Relaxed structures: Cu7MnAs4

In Cu7MnAs4 at 1 GPa, every Cu atom was replaced by Na, Sc or Ag. Each began in the structure of Cu7MnAs4, and the atoms and the lattice relaxed at 1 GPa within its symmetry.

Na7MnAs4 (P-42m), at 1 GPa, spin-polarized, relaxed in PBE (GPAW):
{"group": "P-42m", "cell": {"a": 6.763, "c": 6.844}, "sites": [["As", "4n", 0.2963, 0.2963, 0.2913], ["Mn", "1b", 0.5, 0.5, 0.5], ["Na", "1d", 0.5, 0.5, 0], ["Na", "2e", 0, 0.5, 0], ["Na", "2f", 0, 0.5, 0.5], ["Na", "2g", 0, 0, 0.2761]]}
